Orthorhombic Mg2GdCd5 from first principles

The starting structure is that of ScCd7 (Cmcm), with Sc replaced by Gd, and the Cd on one of its sites replaced by Mg.

VASP relaxed the atoms and the lattice in PBE+U, with PBE PAW potentials (Mg, Cd, Gd), a 520 eV cutoff, Gaussian smearing of 0.1 eV, U = 6 eV on Gd f and 4×4×3 k-points along the computed cell's own vectors. The spins are collinear and spin–orbit coupling is left out, so no moment has an orbital part. An atom's moment is the part within a sphere round it, so the atoms' moments needn't add up to the cell's. In a test, a search of spin orders like the one below ended with antiparallel spins for three in four known antiferromagnets, and with parallel ones for seven in eight ferromagnets.

Computing times, on virtual CPUs of a shared server
Method | k-points | Work | Runs | Total CPU time
PBE+U (VASP) | 4×4×3 | 1 cell of 16 atoms, relaxed | 6 | 5.3 h
A total includes any relaxation, mostly from another method's geometry, and further runs for band edges, spin states, other properties or references, whose cells and meshes can differ.

A machine-learned potential finds that the relaxed structure, once disturbed, distorts and gains about 7 meV per atom or more. The PBE+U formation energy is against the pure elements, each relaxed by the same method, and has no fitted corrections. In a test on known compounds, such values lay typically 0.05 eV per atom from measured enthalpies, and over 0.18 in one case of ten. It doesn't show whether the crystal is stable against other compounds.

The crystal is orthorhombic (Cmcm). Its 16-atom cell in JSON:
{"lattice_angstrom": [[3.8501, -5.0817, 0.0], [3.8501, 5.0817, 0.0], [0.0, 0.0, 9.6478]], "species": ["Mg", "Mg", "Mg", "Mg", "Cd", "Cd", "Cd", "Cd", "Cd", "Cd", "Cd", "Cd", "Cd", "Cd", "Gd", "Gd"], "fractional": [[0.2026, 0.2026, 0.5], [0.7974, 0.7974, 0.0], [0.7974, 0.7974, 0.5], [0.2026, 0.2026, 0.0], [0.6053, 0.9964, 0.25], [0.3947, 0.0036, 0.75], [0.9964, 0.6053, 0.75], [0.0036, 0.3947, 0.25], [0.2866, 0.7134, 0.4825], [0.7134, 0.2866, 0.9825], [0.7134, 0.2866, 0.5175], [0.2866, 0.7134, 0.0175], [0.0867, 0.9133, 0.25], [0.9133, 0.0867, 0.75], [0.5215, 0.4785, 0.25], [0.4785, 0.5215, 0.75]]}

Spin moments in μB, in the same order of atoms:
PBE+U: 0.00 0.00 0.00 0.00 0.00 0.00 0.00 0.00 0.00 0.00 0.00 0.00 0.00 0.00 7.02 −7.02

Property | Method and value
Net spin moment of the 16-atom cell | PBE+U gives 0.00 μB
Formation energy | PBE+U gives −0.152 eV/atom
Volume | PBE+U gives 23.59 Å³ per atom

In PBE+U the state given has antiparallel spins that cancel, and no gap or one of under 0.1 eV. Its spins started with sizes of 7 μB on Gd. The crystal was first relaxed from a start with parallel spins, and one other pattern of signs was then tried at that geometry. That lay 5 meV per atom of Gd below the first state, so it was relaxed in its turn and is the one given. The first had parallel spins, with a net moment of 15.12 μB for this cell. So small a difference leaves the true order open. The relaxation kept the symmetry of the atoms and their starting spins. Any distortions of under 0.02 Å were then averaged out.